Relaxed structures: RuPt

Films of RuPt with (11-20) faces were cut to different thicknesses. Each has the bulk's composition, and bare surfaces. Indices refer to the conventional cell of the ordered crystal (R-3m). On the cubic axes of the simpler crystal in which Ru and Pt aren't told apart, (11-20) is of the type {110}. The in-plane lattice was held at the bulk's, and all atoms relaxed.

The (11-20) surface of RuPt (R-3m), 4.1 Å film, relaxed in r2SCAN (VASP):
6
Lattice="4.7279 0.0006 0 -1.581 4.4628 0 0 0 15.7166" pbc="T T F"
Pt -0.79 2.231 6.507
Ru 2.364 0 6.651
Pt 0 0 7.858
Ru 1.573 2.232 7.858
Ru 2.364 0 9.066
Pt -0.79 2.231 9.21

The (11-20) surface of RuPt (R-3m), 4.1 Å film, relaxed in PBEsol (GPAW):
6
Lattice="4.6974 -0.0003 0 -1.5717 4.4366 0 0 0 15.7166" pbc="T T F"
Pt -0.786 2.218 6.525
Ru 2.349 0 6.656
Pt 0 0 7.858
Ru 1.563 2.218 7.858
Ru 2.349 0 9.06
Pt -0.786 2.218 9.192

The (11-20) surface of RuPt (R-3m), 5.4 Å film, relaxed in r2SCAN (VASP):
8
Lattice="4.7279 0.0006 0 -1.581 4.4628 0 0 0 17.0749" pbc="T T F"
Pt -0.79 2.231 6.56
Ru 2.364 0 6.764
Pt 0 0 7.686
Ru 1.573 2.232 7.747
Ru 2.364 0 9.328
Pt -0.79 2.231 9.389
Ru 1.573 2.232 10.31
Pt 0 0 10.515

The (11-20) surface of RuPt (R-3m), 5.4 Å film, relaxed in PBEsol (GPAW):
8
Lattice="4.6974 -0.0003 0 -1.5717 4.4366 0 0 0 17.0749" pbc="T T F"
Pt -0.786 2.218 6.565
Ru 2.349 0 6.764
Pt 0 0 7.71
Ru 1.563 2.218 7.765
Ru 2.349 0 9.31
Pt -0.786 2.218 9.364
Ru 1.563 2.218 10.311
Pt 0 0 10.51

The (11-20) surface of RuPt (R-3m), 6.8 Å film, relaxed in r2SCAN (VASP):
10
Lattice="4.7279 0.0006 0 -1.581 4.4628 0 0 0 18.4333" pbc="T T F"
Pt -0.79 2.231 6.533
Ru 2.364 0 6.685
Pt 0 0 7.748
Ru 1.573 2.232 7.811
Ru 2.364 0 9.217
Pt -0.79 2.231 9.217
Ru 1.573 2.232 10.622
Pt 0 0 10.686
Ru 2.364 0 11.748
Pt -0.79 2.231 11.901

The (11-20) surface of RuPt (R-3m), 6.8 Å film, relaxed in PBEsol (GPAW):
10
Lattice="4.6974 -0.0003 0 -1.5717 4.4366 0 0 0 18.4333" pbc="T T F"
Pt -0.786 2.218 6.547
Ru 2.349 0 6.693
Pt 0 0 7.765
Ru 1.563 2.218 7.826
Ru 2.349 0 9.217
Pt -0.786 2.218 9.217
Ru 1.563 2.218 10.607
Pt 0 0 10.668
Ru 2.349 0 11.74
Pt -0.786 2.218 11.886

The (11-20) surface of RuPt (R-3m), 8.1 Å film, relaxed in r2SCAN (VASP):
12
Lattice="4.7279 0.0006 0 -1.581 4.4628 0 0 0 19.7916" pbc="T T F"
Pt -0.79 2.231 6.507
Ru 2.364 0 6.727
Pt 0 0 7.705
Ru 1.573 2.232 7.814
Pt -0.79 2.231 9.215
Ru 2.364 0 9.289
Ru 1.573 2.232 10.502
Pt 0 0 10.577
Ru 2.364 0 11.978
Pt -0.79 2.231 12.087
Ru 1.573 2.232 13.064
Pt 0 0 13.285

The (11-20) surface of RuPt (R-3m), 8.1 Å film, relaxed in PBEsol (GPAW):
12
Lattice="4.6974 -0.0003 0 -1.5717 4.4366 0 0 0 19.7916" pbc="T T F"
Pt -0.786 2.218 6.534
Ru 2.349 0 6.726
Pt 0 0 7.739
Ru 1.563 2.218 7.835
Pt -0.786 2.218 9.221
Ru 2.349 0 9.273
Ru 1.563 2.218 10.518
Pt 0 0 10.571
Ru 2.349 0 11.957
Pt -0.786 2.218 12.053
Ru 1.563 2.218 13.065
Pt 0 0 13.257
